Relaxed structures: Zr2B

One point defect at a time was put into Zr2B: Zr vacancy (site 1 of 4); Zr vacancy (site 2 of 4). The perfect cell has 24 atoms. Its lattice was held, and the atoms relaxed.

Zr2B (R3m), relaxed in r2SCAN:
{"group": "R3m", "cell": {"a": 3.209, "c": 34.506}, "sites": [["B", "3a", 0, 0, 0.3833], ["B", "3a", 0, 0, 0.7166], ["Zr", "3a", 0, 0, 0.0001], ["Zr", "3a", 0, 0, 0.0998], ["Zr", "3a", 0, 0, 0.2533], ["Zr", "3a", 0, 0, 0.5133]]}

Zr2B (R3m), relaxed in PBEsol:
{"group": "R3m", "cell": {"a": 3.172, "c": 34.103}, "sites": [["B", "3a", 0, 0, 0.3833], ["B", "3a", 0, 0, 0.7166], ["Zr", "3a", 0, 0, 0.1001], ["Zr", "3a", 0, 0, 0.2533], ["Zr", "3a", 0, 0, 0.5132], ["Zr", "3a", 0, 0, 0.9998]]}

A neutral Zr vacancy (site 1 of 4) in Zr2B (R3m), 24-atom cell, relaxed in r2SCAN:
{"group": "R3m", "cell": {"a": 6.418, "c": 34.506}, "sites": [["B", "3a", 0, 0, 0.2825], ["B", "3a", 0, 0, 0.6154], ["B", "9b", 0.001, 0.5005, 0.6173], ["B", "9b", 0.167, 0.3341, 0.617], ["Zr", "3a", 0, 0, 0.4867], ["Zr", "3a", 0, 0, 0.7481], ["Zr", "3a", 0, 0, 0.8999], ["Zr", "9b", 0.1671, 0.3342, 0.2334], ["Zr", "9b", 0.1687, 0.3373, 0.8203], ["Zr", "9b", 0.1687, 0.3374, 0.3326], ["Zr", "9b", 0.1703, 0.3406, 0.08]]}

A neutral Zr vacancy (site 1 of 4) in Zr2B (R3m), 24-atom cell, relaxed in PBEsol:
{"group": "R3m", "cell": {"a": 6.344, "c": 34.103}, "sites": [["B", "3a", 0, 0, 0.2827], ["B", "3a", 0, 0, 0.6157], ["B", "9b", 0.0012, 0.5006, 0.6174], ["B", "9b", 0.1672, 0.3343, 0.617], ["Zr", "3a", 0, 0, 0.4865], ["Zr", "3a", 0, 0, 0.7483], ["Zr", "3a", 0, 0, 0.8996], ["Zr", "9b", 0.1671, 0.3342, 0.2333], ["Zr", "9b", 0.1686, 0.3371, 0.3331], ["Zr", "9b", 0.1687, 0.3374, 0.8202], ["Zr", "9b", 0.1693, 0.3386, 0.0795]]}

A neutral Zr vacancy (site 2 of 4) in Zr2B (R3m), 24-atom cell, relaxed in r2SCAN:
{"group": "R3m", "cell": {"a": 6.418, "c": 34.506}, "sites": [["B", "3a", 0, 0, 0.2841], ["B", "3a", 0, 0, 0.6181], ["B", "9b", 0.0011, 0.5005, 0.6158], ["B", "9b", 0.1673, 0.3346, 0.6165], ["Zr", "3a", 0, 0, 0.0003], ["Zr", "3a", 0, 0, 0.4851], ["Zr", "3a", 0, 0, 0.7492], ["Zr", "9b", 0.003, 0.5015, 0.7454], ["Zr", "9b", 0.1668, 0.3337, 0.3335], ["Zr", "9b", 0.1693, 0.3386, 0.2342], ["Zr", "9b", 0.1703, 0.3405, 0.8205]]}

A neutral Zr vacancy (site 2 of 4) in Zr2B (R3m), 24-atom cell, relaxed in PBEsol:
{"group": "R3m", "cell": {"a": 6.344, "c": 34.103}, "sites": [["B", "3a", 0, 0, 0.2839], ["B", "3a", 0, 0, 0.6177], ["B", "9b", 0.0013, 0.5006, 0.6159], ["B", "9b", 0.1673, 0.3347, 0.6164], ["Zr", "3a", 0, 0, 0.0005], ["Zr", "3a", 0, 0, 0.485], ["Zr", "3a", 0, 0, 0.7492], ["Zr", "9b", 0.0025, 0.5013, 0.7457], ["Zr", "9b", 0.1669, 0.3338, 0.3336], ["Zr", "9b", 0.1689, 0.3377, 0.2337], ["Zr", "9b", 0.1707, 0.3414, 0.8208]]}
